Relaxed structures: Sc2CCl2

In Sc2CCl2, every Sc atom was replaced by La, Er or Lu. Each began in the structure of Sc2CCl2, and the atoms and the lattice relaxed within its symmetry.

Sc2CCl2 (P-3m1), relaxed in LDA (GPAW):
{"group": "P-3m1", "cell": {"a": 3.362, "c": 8.664}, "sites": [["C", "1a", 0, 0, 0], ["Cl", "2d", "1/3", "2/3", 0.6713], ["Sc", "2d", "1/3", "2/3", 0.1401]]}

Sc2CCl2 (P-3m1), relaxed in HSE06+D3(BJ) (our DFT code):
{"group": "P-3m1", "cell": {"a": 3.393, "c": 8.721}, "sites": [["C", "1a", 0, 0, 0], ["Cl", "2d", "1/3", "2/3", 0.6706], ["Sc", "2d", "1/3", "2/3", 0.1395]]}

Sc2CCl2 (P-3m1), relaxed in rev-vdW-DF2 (CP2K):
{"group": "P-3m1", "cell": {"a": 3.419, "c": 8.825}, "sites": [["C", "1a", 0, 0, 0], ["Cl", "2d", "1/3", "2/3", 0.6724], ["Sc", "2d", "1/3", "2/3", 0.139]]}

La2CCl2 (P-3m1), unstable to distortion according to a learned potential, relaxed in HSE06+D3(BJ) (our DFT code):
{"group": "P-3m1", "cell": {"a": 3.965, "c": 9.148}, "sites": [["C", "1a", 0, 0, 0], ["Cl", "2d", "1/3", "2/3", 0.6484], ["La", "2d", "1/3", "2/3", 0.1591]]}

Er2CCl2 (P-3m1), spin-polarized, relaxed in r2SCAN+D3(BJ) (VASP):
{"group": "P-3m1", "cell": {"a": 3.655, "c": 9.119}, "sites": [["C", "1a", 0, 0, 0], ["Cl", "2d", "1/3", "2/3", 0.6649], ["Er", "2d", "1/3", "2/3", 0.1475]]}

Er2CCl2 (P-3m1), spin-polarized, relaxed in HSE06+D3(BJ) (our DFT code):
{"group": "P-3m1", "cell": {"a": 3.628, "c": 8.985}, "sites": [["C", "1a", 0, 0, 0], ["Cl", "2d", "1/3", "2/3", 0.661], ["Er", "2d", "1/3", "2/3", 0.1466]]}

Lu2CCl2 (P-3m1), relaxed in rVV10 (our DFT code):
{"group": "P-3m1", "cell": {"a": 3.616, "c": 9.06}, "sites": [["C", "1a", 0, 0, 0], ["Cl", "2d", "1/3", "2/3", 0.664], ["Lu", "2d", "1/3", "2/3", 0.1435]]}

Lu2CCl2 (P-3m1), relaxed in LDA (GPAW):
{"group": "P-3m1", "cell": {"a": 3.517, "c": 8.855}, "sites": [["C", "1a", 0, 0, 0], ["Cl", "2d", "1/3", "2/3", 0.6644], ["Lu", "2d", "1/3", "2/3", 0.1441]]}

Lu2CCl2 (P-3m1), relaxed in r2SCAN+D3(BJ) (VASP):
{"group": "P-3m1", "cell": {"a": 3.586, "c": 9.081}, "sites": [["C", "1a", 0, 0, 0], ["Cl", "2d", "1/3", "2/3", 0.6679], ["Lu", "2d", "1/3", "2/3", 0.1424]]}

Lu2CCl2 (P-3m1), relaxed in HSE06+D3(BJ) (our DFT code):
{"group": "P-3m1", "cell": {"a": 3.571, "c": 8.931}, "sites": [["C", "1a", 0, 0, 0], ["Cl", "2d", "1/3", "2/3", 0.6633], ["Lu", "2d", "1/3", "2/3", 0.1444]]}

Lu2CCl2 (P-3m1), relaxed in rev-vdW-DF2 (CP2K):
{"group": "P-3m1", "cell": {"a": 3.572, "c": 9.107}, "sites": [["C", "1a", 0, 0, 0], ["Cl", "2d", "1/3", "2/3", 0.6691], ["Lu", "2d", "1/3", "2/3", 0.1408]]}

Lu2CCl2 (P-3m1), held on the lattice of Sc2CCl2, relaxed in rVV10 (our DFT code):
{"group": "P-3m1", "cell": {"a": 3.452, "c": 8.859}, "sites": [["C", "1a", 0, 0, 0], ["Cl", "2d", "1/3", "2/3", 0.6515], ["Lu", "2d", "1/3", "2/3", 0.1483]]}

Lu2CCl2 (P-3m1), held on the lattice of Sc2CCl2, relaxed in r2SCAN+D3(BJ) (VASP):
{"group": "P-3m1", "cell": {"a": 3.429, "c": 8.84}, "sites": [["C", "1a", 0, 0, 0], ["Cl", "2d", "1/3", "2/3", 0.6541], ["Lu", "2d", "1/3", "2/3", 0.1477]]}

Lu2CCl2 (P-3m1), held on the lattice of Sc2CCl2, relaxed in HSE06+D3(BJ) (our DFT code):
{"group": "P-3m1", "cell": {"a": 3.393, "c": 8.72}, "sites": [["C", "1a", 0, 0, 0], ["Cl", "2d", "1/3", "2/3", 0.6501], ["Lu", "2d", "1/3", "2/3", 0.1495]]}
